Crystal record: MgHf2S4 (C2/m)

The starting structure is a calculated one from the Alexandria database (agm006036059).

Method
We optimised the atoms and lattice with plane-wave r2SCAN in our DFT code, keeping the symmetry. We then ran the hybrid HSE06 (our DFT code) on the result. For comparison we relaxed it with PBEsol (our DFT code) and the machine-learned potential PET-OMat-S.

Computing times, on virtual CPUs of a shared Intel Xeon server
Method | k-points | One run
r2SCAN (our DFT code) | 11×7×11 | 3.7 min on 4 CPUs
r2SCAN (VASP) | 11×7×11 | not given
PBEsol (our DFT code) | 11×7×11 | 2.8 min on 2 CPUs
v2-sregTM (VASP) | 11×7×11 | not given
HSE06 (our DFT code) | 10×7×10 | 5.2 min on 12 CPUs
PET-OMat-S | n/a | under 1 s on 1 CPU
One run is the wall time to compute the 7-atom cell from scratch, at fixed geometry with those k-points, plus any analysis of its bands, orbitals and charges, which differs between methods.

The formation energy's elemental references include the S8 molecule. HSE06 tends to make a metal's bands too wide and its moments too large, so a GGA is often nearer to measurement. The density of states is a broadened average over interpolated bands, and can be 20% or more from the value at the Fermi level itself.

Properties
Property | Method and value
Formation energy (eV/atom) | r2SCAN gives −1.700, PBEsol gives −1.554, PET-OMat-S gives −1.495
Volume per atom (Å³) | r2SCAN gives 19.68, PBEsol gives 19.14, PET-OMat-S gives 19.83
Bulk modulus (GPa) | PET-OMat-S gives 70
Density of states at E_F (states/eV per atom) | r2SCAN gives 0.38, HSE06 gives 0.30, PBEsol gives 0.38
Highest phonon at Γ (cm⁻¹) | PBEsol gives 350, PET-OMat-S gives 336

It has no band gap in r2SCAN, and the states at the Fermi level are mainly Hf d. It has none in HSE06 either.

Stability
At 0 K, PBEsol finds no imaginary vibration at the zone centre.

Structure
data_MgHf2S4
_symmetry_space_group_name_H-M 'C2/m'
_symmetry_Int_Tables_number 12
_cell_length_a 13.901
_cell_length_b 3.567
_cell_length_c 6.172
_cell_angle_alpha 90
_cell_angle_beta 115.79
_cell_angle_gamma 90
loop_
_atom_site_label
_atom_site_fract_x
_atom_site_fract_y
_atom_site_fract_z
Mg1 0 0 0
S1 0.1229 0 0.4529
S2 0.3697 0 0.0299
Hf1 0.2574 0 0.2703